Relaxed structures: MnBi2Te4

In a sheet of MnBi2Te4, one Mn atom in 4 was replaced by Al or Ge. All runs used one cell of 28 atoms, in which the atoms and the in-plane lattice relaxed.

A sheet of MnBi2Te4, spin-polarized, relaxed in PBE (GPAW):
28
Lattice="8.6658 0 0 -4.3329 7.5048 0 0 0 23.7964" pbc="T T F"
Te 0 0 6.462
Te 4.333 0 6.462
Te -2.166 3.752 6.462
Te 2.166 3.752 6.462
Bi 2.166 1.251 8.207
Bi 6.499 1.251 8.207
Bi 0 5.003 8.207
Bi 4.333 5.003 8.207
Te 0 2.502 10.383
Te 4.333 2.502 10.383
Te -2.166 6.254 10.383
Te 2.166 6.254 10.383
Mn 0 0 11.898
Mn 4.333 0 11.898
Mn -2.166 3.752 11.898
Mn 2.166 3.752 11.898
Te 2.166 1.251 13.414
Te 6.499 1.251 13.414
Te 0 5.003 13.414
Te 4.333 5.003 13.414
Bi 0 2.502 15.59
Bi 4.333 2.502 15.59
Bi -2.166 6.254 15.59
Bi 2.166 6.254 15.59
Te 0 0 17.334
Te 4.333 0 17.334
Te -2.166 3.752 17.334
Te 2.166 3.752 17.334

Al substituting for Mn in a sheet of MnBi2Te4, 1 in 4, spin-polarized, relaxed in PBE (GPAW):
28
Lattice="8.6629 0 0 -4.3315 7.5023 0 0 0 23.7964" pbc="T T F"
Te 0 0 6.466
Te 4.331 0.007 6.459
Te 2.172 3.748 6.459
Te 6.491 3.748 6.459
Bi 2.167 1.251 8.213
Bi 6.496 1.251 8.213
Bi 0 5.002 8.192
Bi 4.331 5 8.213
Te 0 2.505 10.394
Te 4.331 2.501 10.382
Te -2.162 6.25 10.394
Te 2.162 6.25 10.394
Al 0 0 11.898
Mn 4.331 0 11.898
Mn -2.166 3.751 11.898
Mn 2.166 3.751 11.898
Te 2.17 1.253 13.403
Te 6.493 1.253 13.403
Te 0 5.002 13.414
Te 4.331 4.997 13.403
Bi 0 2.502 15.583
Bi 4.331 2.501 15.604
Bi -2.165 6.251 15.583
Bi 2.165 6.251 15.583
Te 0 0 17.33
Te -2.159 3.755 17.337
Te 2.159 3.755 17.337
Te 0 7.495 17.337

Ge substituting for Mn in a sheet of MnBi2Te4, 1 in 4, spin-polarized, relaxed in PBE (GPAW):
28
Lattice="8.6823 0 0 -4.3412 7.5191 0 0 0 23.7964" pbc="T T F"
Te 4.341 0.014 6.443
Te 2.183 3.752 6.443
Te 6.499 3.752 6.443
Te 0 0 6.466
Bi 2.174 1.255 8.201
Bi 6.509 1.255 8.201
Bi 0 5.013 8.172
Bi 4.341 5.009 8.201
Te 0 2.566 10.348
Te -2.119 6.236 10.348
Te 2.119 6.236 10.348
Te 4.341 2.506 10.383
Ge 0 0 11.898
Mn 4.341 0 11.898
Mn -2.171 3.76 11.898
Mn 2.171 3.76 11.898
Te 2.222 1.283 13.449
Te 6.461 1.283 13.449
Te 0 5.013 13.413
Te 4.341 4.954 13.449
Bi 0 2.51 15.596
Bi 4.341 2.506 15.624
Bi -2.167 6.264 15.596
Bi 2.167 6.264 15.596
Te 0 0 17.33
Te -2.158 3.767 17.354
Te 2.158 3.767 17.354
Te 0 7.505 17.354
